Relaxed structures: HfZrN2

In HfZrN2, every Hf atom was replaced by Ti, Ge, Nb or Mo. Each began in the structure of HfZrN2, and the atoms and the lattice relaxed within its symmetry.

GeZrN2 (P-6m2), unstable to distortion according to a learned potential, relaxed in PBEsol:
{"group": "P-6m2", "cell": {"a": 3.147, "c": 5.793}, "sites": [["Ge", "1e", "2/3", "1/3", 0], ["N", "2h", "1/3", "2/3", 0.2761], ["Zr", "1b", 0, 0, 0.5]]}

MoZrN2 (P-6m2), held on the lattice of HfZrN2, relaxed in PBEsol:
{"group": "P-6m2", "cell": {"a": 3.145, "c": 5.416}, "sites": [["Mo", "1e", "2/3", "1/3", 0], ["N", "2h", "1/3", "2/3", 0.236], ["Zr", "1b", 0, 0, 0.5]]}
